Computed properties of Y4NS3 (I4/mmm)

Y4NS3 was built from Y4SbS3 (I4/mmm) by replacing Sb by N.

Method
The geometry is from r2SCAN (500 eV cutoff) under symmetry constraints. Values from the hybrid HSE06 follow a separate relaxation.

Computing times, on virtual CPUs of a shared AMD EPYC server
Method | k-points | One run
r2SCAN | 9×9×9 | 68 s on 1 CPU
r2SCAN+SOC | 9×9×9 | 68 s on 2 CPUs
HSE12s | 7×7×7 | 41 s on 6 CPUs
HSE06 | 7×7×7 | 38 s on 6 CPUs
One run is the wall time to compute the 8-atom cell from scratch, at fixed geometry with those k-points, plus any analysis of its bands, orbitals and charges, which differs between methods.

The formation energy's elemental references include the S8 molecule. The resistivity is only the part that phonons cause in a perfect, ordered crystal, by the Boltzmann equation with harmonic phonons and no thermal expansion. In tests, half of 74 compounds measured 1.1 to 2 times r2SCAN's value, or 1.2 to 2.1 times PBEsol's, in part from their defects. A quarter measured more, carbides often several times as much, and a few about a third less than was computed. The mean over directions is the inverse of the mean conductivity, and is near a polycrystal's value. HSE06 tends to make a metal's bands too wide and its moments too large, so a GGA is often nearer to measurement.

Structure
The crystal is tetragonal (I4/mmm). Its primitive cell in extended XYZ format, in Å:
8
Lattice="-2.7054 2.7054 5.3793 2.7054 -2.7054 5.3793 2.7054 2.7054 -5.3793" pbc="T T T"
S 0 0 5.379
S 0 2.705 2.69
S 2.705 0 2.69
Y 0 2.705 0
Y 2.705 0 0
Y 0 0 2.349
Y 0 0 8.409
N 0 0 0

Properties
Property | Method and value
Formation energy (eV/atom) | r2SCAN gives −2.122, HSE06 gives −2.018
Volume per atom (Å³) | r2SCAN gives 19.69, HSE06 gives 19.45
Resistivity from phonons at 300 K (mean over directions), in μΩ cm | r2SCAN gives 36.3

It has no band gap in r2SCAN, and the states at the Fermi level are mainly Y d. It has none in HSE12s or HSE06 either.

Stability
At 0 K, r2SCAN finds no imaginary vibration in a supercell of 64 atoms, though the machine-learned potential PET-MAD-S 1.6 finds it unstable, with imaginary vibration at the zone centre (down to 34i cm⁻¹).